Relaxed structures: Rh3CuAl4

One point defect at a time was put into Rh3CuAl4: Al vacancy (next to 8 Rh); Rh-on-Al antisite (next to 8 Rh); Al-on-Cu antisite. The perfect cell has 32 atoms. Its lattice was held, and the atoms relaxed.

A neutral Al vacancy (next to 8 Rh) in Rh3CuAl4 (Pmmm), 32-atom cell, relaxed in r2SCAN:
{"group": "Fmmm", "cell": {"a": 8.434, "b": 11.805, "c": 16.948}, "sites": [["Al", "4b", 0, 0, 0.5], ["Al", "8c", 0, 0.25, 0.25], ["Al", "8h", 0, 0.2486, 0], ["Al", "8i", 0, 0, 0.2497], ["Al", "16j", 0.25, 0.25, 0.1234], ["Al", "16n", 0.2454, 0, 0.1219], ["Cu", "16k", 0.25, 0.1247, 0.25], ["Rh", "16m", 0, 0.1237, 0.3729], ["Rh", "16m", 0, 0.1262, 0.128], ["Rh", "16o", 0.2493, 0.1252, 0.5]]}

A neutral Al vacancy (next to 8 Rh) in Rh3CuAl4 (Pmmm), 32-atom cell, relaxed in PBEsol:
{"group": "Fmmm", "cell": {"a": 8.425, "b": 11.77, "c": 16.929}, "sites": [["Al", "4b", 0, 0, 0.5], ["Al", "8c", 0, 0.25, 0.25], ["Al", "8h", 0, 0.2481, 0], ["Al", "8i", 0, 0, 0.2498], ["Al", "16j", 0.25, 0.25, 0.1235], ["Al", "16n", 0.2451, 0, 0.1217], ["Cu", "16k", 0.25, 0.1245, 0.25], ["Rh", "16m", 0, 0.1237, 0.3731], ["Rh", "16m", 0, 0.1262, 0.1278], ["Rh", "16o", 0.2493, 0.1252, 0.5]]}

A neutral Rh-on-Al antisite (next to 8 Rh) in Rh3CuAl4 (Pmmm), 32-atom cell, relaxed in r2SCAN:
{"group": "Fmmm", "cell": {"a": 8.434, "b": 11.805, "c": 16.948}, "sites": [["Al", "4b", 0, 0, 0.5], ["Al", "8c", 0, 0.25, 0.25], ["Al", "8h", 0, 0.2425, 0], ["Al", "8i", 0, 0, 0.2519], ["Al", "16j", 0.25, 0.25, 0.1254], ["Al", "16n", 0.247, 0, 0.122], ["Cu", "16k", 0.25, 0.1226, 0.25], ["Rh", "4a", 0, 0, 0], ["Rh", "16m", 0, 0.1252, 0.3733], ["Rh", "16m", 0, 0.1262, 0.1297], ["Rh", "16o", 0.2422, 0.127, 0.5]]}

A neutral Rh-on-Al antisite (next to 8 Rh) in Rh3CuAl4 (Pmmm), 32-atom cell, relaxed in PBEsol:
{"group": "Fmmm", "cell": {"a": 8.425, "b": 11.77, "c": 16.929}, "sites": [["Al", "4b", 0, 0, 0.5], ["Al", "8c", 0, 0.25, 0.25], ["Al", "8h", 0, 0.2418, 0], ["Al", "8i", 0, 0, 0.2522], ["Al", "16j", 0.25, 0.25, 0.1255], ["Al", "16n", 0.2468, 0, 0.1218], ["Cu", "16k", 0.25, 0.1223, 0.25], ["Rh", "4a", 0, 0, 0], ["Rh", "16m", 0, 0.1254, 0.3737], ["Rh", "16m", 0, 0.126, 0.1296], ["Rh", "16o", 0.2423, 0.1269, 0.5]]}

A neutral Al-on-Cu antisite in Rh3CuAl4 (Pmmm), 32-atom cell, relaxed in r2SCAN:
{"group": "Fmmm", "cell": {"a": 8.434, "b": 11.805, "c": 16.948}, "sites": [["Al", "4b", 0, 0, 0.5], ["Al", "16k", 0.25, 0.1242, 0.25], ["Al", "16m", 0, 0.1252, 0.124], ["Al", "16m", 0, 0.1275, 0.3711], ["Al", "16o", 0.239, 0.1291, 0], ["Cu", "4a", 0, 0, 0], ["Cu", "8h", 0, 0.2385, 0.5], ["Rh", "8c", 0, 0.25, 0.25], ["Rh", "8i", 0, 0, 0.2484], ["Rh", "16j", 0.25, 0.25, 0.1257], ["Rh", "16n", 0.2467, 0, 0.3771]]}

A neutral Al-on-Cu antisite in Rh3CuAl4 (Pmmm), 32-atom cell, relaxed in PBEsol:
{"group": "Fmmm", "cell": {"a": 8.425, "b": 11.77, "c": 16.929}, "sites": [["Al", "4b", 0, 0, 0.5], ["Al", "16k", 0.25, 0.1242, 0.25], ["Al", "16m", 0, 0.1252, 0.1241], ["Al", "16m", 0, 0.1275, 0.371], ["Al", "16o", 0.2383, 0.1291, 0], ["Cu", "4a", 0, 0, 0], ["Cu", "8h", 0, 0.2378, 0.5], ["Rh", "8c", 0, 0.25, 0.25], ["Rh", "8i", 0, 0, 0.2484], ["Rh", "16j", 0.25, 0.25, 0.1258], ["Rh", "16n", 0.2469, 0, 0.377]]}
